Relaxed structures: Co8Ni

One point defect at a time was put into Co8Ni: Co vacancy (next to 11 Co and 1 Ni); H interstitial; C interstitial. The perfect cell has 27 atoms. Its lattice was held, and the atoms relaxed.

Co8Ni (I4/mmm), spin-polarized, relaxed in PBEsol:
{"group": "I4/mmm", "cell": {"a": 7.346, "c": 3.473}, "sites": [["Co", "8h", 0.1673, 0.1673, 0.5], ["Co", "8i", 0, 0.3337, 0], ["Ni", "2a", 0, 0, 0]]}

A neutral Co vacancy (next to 11 Co and 1 Ni) in Co8Ni (I4/mmm), 27-atom cell, spin-polarized, relaxed in PBEsol:
{"group": "Imm2", "cell": {"a": 7.346, "b": 10.419, "c": 7.346}, "sites": [["Co", "2a", 0, 0, 0.3343], ["Co", "4c", 0.1672, 0.5, 0.4994], ["Co", "4c", 0.1676, 0.5, 0.8336], ["Co", "4c", 0.1683, 0.5, 0.167], ["Co", "4d", 0, 0.3326, 0.6663], ["Co", "4d", 0, 0.3338, 0.3339], ["Co", "8e", 0.1659, 0.1665, 0.5002], ["Co", "8e", 0.1673, 0.1664, 0.1673], ["Co", "8e", 0.1673, 0.1663, 0.8321], ["Ni", "2a", 0, 0, 0.9993], ["Ni", "4d", 0, 0.333, 0.0004]]}

A neutral Co vacancy (next to 11 Co and 1 Ni) in Co8Ni (I4/mmm), 27-atom cell, spin-polarized, relaxed in r2SCAN:
{"group": "Imm2", "cell": {"a": 7.441, "b": 10.53, "c": 7.441}, "sites": [["Co", "2a", 0, 0, 0.3337], ["Co", "4c", 0.1667, 0.5, 0.8347], ["Co", "4c", 0.1671, 0.5, 0.1669], ["Co", "4c", 0.1683, 0.5, 0.4995], ["Co", "4d", 0, 0.3328, 0.6675], ["Co", "4d", 0, 0.3336, 0.3324], ["Co", "8e", 0.166, 0.166, 0.8329], ["Co", "8e", 0.1661, 0.1667, 0.1661], ["Co", "8e", 0.1662, 0.166, 0.5003], ["Ni", "2a", 0, 0, 0.9998], ["Ni", "4d", 0, 0.3333, 0.0003]]}

A neutral H interstitial in Co8Ni (I4/mmm), 27-atom cell, spin-polarized, relaxed in PBEsol:
{"group": "I4/mmm", "cell": {"a": 7.346, "c": 10.419}, "sites": [["Co", "8h", 0.171, 0.171, 0], ["Co", "8j", 0, 0.334, 0.5], ["Co", "16m", 0.1674, 0.1674, 0.3334], ["Co", "16n", 0, 0.335, 0.1671], ["H", "2a", 0, 0, 0], ["Ni", "2b", 0, 0, 0.5], ["Ni", "4e", 0, 0, 0.1695]]}

A neutral H interstitial in Co8Ni (I4/mmm), 27-atom cell, spin-polarized, relaxed in r2SCAN:
{"group": "I4/mmm", "cell": {"a": 7.441, "c": 10.53}, "sites": [["Co", "8h", 0.1712, 0.1712, 0], ["Co", "8j", 0, 0.3331, 0.5], ["Co", "16m", 0.1667, 0.1667, 0.3332], ["Co", "16n", 0, 0.334, 0.1667], ["H", "2a", 0, 0, 0], ["Ni", "2b", 0, 0, 0.5], ["Ni", "4e", 0, 0, 0.1687]]}

A neutral C interstitial in Co8Ni (I4/mmm), 27-atom cell, spin-polarized, relaxed in PBEsol:
{"group": "Imm2", "cell": {"a": 7.346, "b": 10.419, "c": 7.346}, "sites": [["C", "2a", 0, 0, 0.3321], ["Co", "2b", 0, 0.5, 0.3343], ["Co", "2b", 0, 0.5, 0.6665], ["Co", "4c", 0.1663, 0, 0.8336], ["Co", "4c", 0.175, 0, 0.5085], ["Co", "4c", 0.1776, 0, 0.158], ["Co", "4d", 0, 0.1685, 0.6699], ["Co", "4d", 0, 0.1757, 0.3345], ["Co", "8e", 0.1635, 0.3322, 0.8324], ["Co", "8e", 0.167, 0.3328, 0.5], ["Co", "8e", 0.1675, 0.3332, 0.1668], ["Ni", "2b", 0, 0.5, 0.9995], ["Ni", "4d", 0, 0.1679, 0.998]]}

A neutral C interstitial in Co8Ni (I4/mmm), 27-atom cell, spin-polarized, relaxed in r2SCAN:
{"group": "Imm2", "cell": {"a": 7.441, "b": 10.53, "c": 7.441}, "sites": [["C", "2a", 0, 0, 0.3326], ["Co", "2b", 0, 0.5, 0.3342], ["Co", "2b", 0, 0.5, 0.6663], ["Co", "4c", 0.1664, 0, 0.8343], ["Co", "4c", 0.1754, 0, 0.5087], ["Co", "4c", 0.1785, 0, 0.1592], ["Co", "4d", 0, 0.1679, 0.6698], ["Co", "4d", 0, 0.1759, 0.3343], ["Co", "8e", 0.1639, 0.3322, 0.8329], ["Co", "8e", 0.1658, 0.3337, 0.1655], ["Co", "8e", 0.1681, 0.3325, 0.5001], ["Ni", "2b", 0, 0.5, 0.999], ["Ni", "4d", 0, 0.1676, 0.9979]]}
